Relaxed structures: LaAlO3

In LaAlO3, one Al atom in 8 was replaced by Si or Fe. All runs used one cell of 40 atoms, in which the atoms and the lattice relaxed.

Si substituting for Al in LaAlO3 (R-3c), 1 in 8, relaxed in PBEsol (VASP):
{"group": "R-3", "cell": {"a": 10.647, "c": 13.04}, "sites": [["Al", "3b", 0, 0, 0.5], ["Al", "9d", 0, 0.5, 0.5], ["Al", "9e", 0, 0.5, 0], ["La", "6c", 0, 0, 0.2516], ["La", "18f", 0.0021, 0.501, 0.2495], ["O", "18f", 0.0011, 0.7504, 0.7506], ["O", "18f", 0.0011, 0.2504, 0.7505], ["O", "18f", 0.0797, 0.92, 0.9201], ["O", "18f", 0.0832, 0.1669, 0.4166], ["Si", "3a", 0, 0, 0]]}

Fe substituting for Al in LaAlO3 (R-3c), 1 in 8, spin-polarized, relaxed in PBEsol (VASP):
{"group": "R-3", "cell": {"a": 10.715, "c": 13.028}, "sites": [["Al", "3b", 0, 0, 0.5], ["Al", "9d", 0, 0.5, 0.5], ["Al", "9e", 0, 0.5, 0], ["Fe", "3a", 0, 0, 0], ["La", "6c", 0, 0, 0.2474], ["La", "18f", 0.0007, 0.5006, 0.2506], ["O", "18f", 0.0005, 0.2321, 0.249], ["O", "18f", 0.001, 0.2685, 0.7494], ["O", "18f", 0.0627, 0.1678, 0.9166], ["O", "18f", 0.0663, 0.8994, 0.4166]]}
